Crystal record: WGe2SiO8 (Immm)

WGe2SiO8 was derived from SnGe2SiO8 (Imm2; itself made from SnO2 by substitution) by replacing Sn by W.

How was it computed?
Structure relaxed by PBE in the program GPAW. Relaxed separately: the machine-learned potential PET-MAD-S 1.6.

Computing times, on virtual CPUs of a shared server
Method | k-points | One run
PBE (GPAW) | 8×8×8 | 3.2 min on 6 CPUs
PET-MAD-S 1.6 | n/a | under 1 s on 1 CPU
One run is the wall time to compute the 12-atom cell from scratch, at fixed geometry with those k-points, plus any analysis of its bands, orbitals and charges, which differs between methods.

The density of states is a broadened average over interpolated bands, and can be 20% or more from the value at the Fermi level itself.

Where are the atoms?
data_WGe2SiO8
_symmetry_space_group_name_H-M 'Immm'
_symmetry_Int_Tables_number 71
_cell_length_a 5.966
_cell_length_b 6.286
_cell_length_c 6.365
_cell_angle_alpha 90
_cell_angle_beta 90
_cell_angle_gamma 90
loop_
_atom_site_label
_atom_site_fract_x
_atom_site_fract_y
_atom_site_fract_z
O1 0.2727 0.1897 0
O2 0 0 0.3023
O3 0 0.5 0.1974
Si1 0.5 0 0
Ge1 0.248 0.5 0
W1 0 0 0

What is known of its stability?
At 0 K, PET-MAD-S 1.6 finds no imaginary vibration at the zone centre.

What does the calculation predict?
Property | PBE | PET-MAD-S 1.6
Formation energy (eV/atom) | −1.793 | n/a
Volume per atom (Å³) | 9.95 | 9.48
Bulk modulus (GPa) | n/a | 247
Density of states within 0.4 eV of E_F (states/eV per atom) | 0.23 | n/a

It has no band gap in PBE, and the states at the Fermi level are mainly W d.